Relaxed structures: NaScN2I2

The amount of S in NaScN2I2 was varied, by putting it in place of one I atom in cells of 24 and 12 atoms. In each cell the atoms and the lattice relaxed.

S substituting for I in NaScN2I2 (P4/mbm), 12.5% S, relaxed in PBEsol (GPAW):
{"group": "Imm2", "cell": {"a": 10.512, "b": 10.997, "c": 11.283}, "sites": [["I", "2a", 0, 0, 0.9251], ["I", "2b", 0, 0.5, 0.0982], ["I", "2b", 0, 0.5, 0.4567], ["I", "4d", 0, 0.1721, 0.2593], ["I", "4d", 0, 0.3219, 0.7616], ["N", "8e", 0.1939, 0.2558, 0.0144], ["N", "8e", 0.1955, 0.2327, 0.5165], ["Na", "4c", 0.2158, 0, 0.6967], ["Na", "4c", 0.2391, 0.5, 0.666], ["S", "2a", 0, 0, 0.5674], ["Sc", "4d", 0, 0.2183, 0.5179], ["Sc", "4d", 0, 0.2493, 0.0129]]}

S substituting for I in NaScN2I2 (P4/mbm), 25% S, relaxed in PBEsol (GPAW):
12
Lattice="5.2887 0 -0.1256 0.0067 7.7753 0.2837 0.1846 0.2837 7.7732" pbc="T T T"
N 2.077 7.776 0.55
N 3.24 7.776 0.522
Sc 0.015 7.745 0.65
I 0.038 2.647 1.599
S 0.065 6.478 2.732
Na 2.724 7.118 3.309
N 2.158 4.345 3.98
N 3.322 4.345 3.952
Sc 0.095 4.396 3.998
I 0.131 1.779 5.523
I 0.158 5.629 6.675
Na 2.818 3.589 7.269
